Relaxed structures: Nb2Se

The outermost plane of Nb on both faces of a (100) film of Nb2Se was replaced by V, Sb or Ta. The film has 24 atoms in its cell. They relaxed, at the in-plane lattice that an earlier step gave it.

A (100) film of Nb2Se, about 14 Å thick, relaxed in PBEsol:
24
Lattice="3.3953 0 0 0 9.259 0 0 0 24.8043" pbc="T T F"
Se 1.698 1.645 6.49
Nb 0 3.653 6.657
Nb 1.698 5.817 6.948
Se 0 7.846 7.326
Nb 0 0.951 8.445
Nb 1.698 3.314 8.816
Nb 0 5.582 9.075
Nb 1.698 7.938 9.374
Se 1.698 1.058 10.443
Nb 0 2.995 11.21
Nb 1.698 5.333 11.254
Se 0 7.323 11.355
Se 0 1.361 13.449
Nb 1.698 3.351 13.551
Nb 0 5.689 13.594
Se 1.698 7.626 14.361
Nb 1.698 0.746 15.43
Nb 0 3.102 15.73
Nb 1.698 5.37 15.988
Nb 0 7.733 16.359
Se 0 0.839 17.478
Nb 1.698 2.867 17.856
Nb 0 5.031 18.147
Se 1.698 7.039 18.314

A (100) film of Nb2Se, about 14 Å thick, with V for the outermost Nb, relaxed in PBEsol:
24
Lattice="3.3953 0 0 0 9.259 0 0 0 24.8257" pbc="T T F"
Se 1.698 1.808 6.523
V 0 3.664 6.845
Nb 1.698 5.744 6.981
Se 0 7.819 7.307
Nb 0 0.956 8.419
Nb 1.698 3.328 8.852
Nb 0 5.59 9.101
Nb 1.698 7.937 9.349
Se 1.698 1.056 10.425
Nb 0 2.993 11.225
Nb 1.698 5.348 11.275
Se 0 7.346 11.357
Se 0 1.338 13.469
Nb 1.698 3.336 13.551
Nb 0 5.691 13.601
Se 1.698 7.628 14.401
Nb 1.698 0.747 15.476
Nb 0 3.094 15.725
Nb 1.698 5.357 15.974
Nb 0 7.729 16.407
Se 0 0.865 17.519
Nb 1.698 2.94 17.845
V 0 5.02 17.981
Se 1.698 6.876 18.303

A (100) film of Nb2Se, about 14 Å thick, with Sb for the outermost Nb, relaxed in PBEsol:
24
Lattice="3.3953 0 0 0 9.259 0 0 0 24.8257" pbc="T T F"
Sb 0 4.077 6.356
Se 1.698 1.545 6.699
Nb 1.698 6.179 7.017
Se 0 8.006 7.379
Nb 0 0.969 8.535
Nb 1.698 3.316 8.742
Nb 0 5.602 9.037
Nb 1.698 7.899 9.503
Se 1.698 1.102 10.504
Nb 0 2.998 11.187
Nb 1.698 5.248 11.211
Se 0 7.261 11.39
Se 0 1.423 13.436
Nb 1.698 3.436 13.615
Nb 0 5.686 13.639
Se 1.698 7.582 14.322
Nb 1.698 0.785 15.322
Nb 0 3.082 15.789
Nb 1.698 5.368 16.084
Nb 0 7.715 16.291
Se 0 0.678 17.446
Nb 1.698 2.505 17.809
Se 1.698 7.139 18.127
Sb 0 4.607 18.469

A (100) film of Nb2Se, about 14 Å thick, with Ta for the outermost Nb, relaxed in PBEsol:
24
Lattice="3.3953 0 0 0 9.259 0 0 0 24.8257" pbc="T T F"
Se 1.698 1.661 6.489
Ta 0 3.67 6.68
Nb 1.698 5.833 6.947
Se 0 7.853 7.332
Nb 0 0.958 8.464
Nb 1.698 3.314 8.837
Nb 0 5.589 9.082
Nb 1.698 7.947 9.38
Se 1.698 1.059 10.461
Nb 0 2.999 11.227
Nb 1.698 5.334 11.26
Se 0 7.324 11.358
Se 0 1.36 13.467
Nb 1.698 3.35 13.566
Nb 0 5.685 13.599
Se 1.698 7.625 14.365
Nb 1.698 0.738 15.445
Nb 0 3.095 15.744
Nb 1.698 5.37 15.989
Nb 0 7.726 16.361
Se 0 0.831 17.494
Nb 1.698 2.851 17.879
Ta 0 5.014 18.146
Se 1.698 7.023 18.336
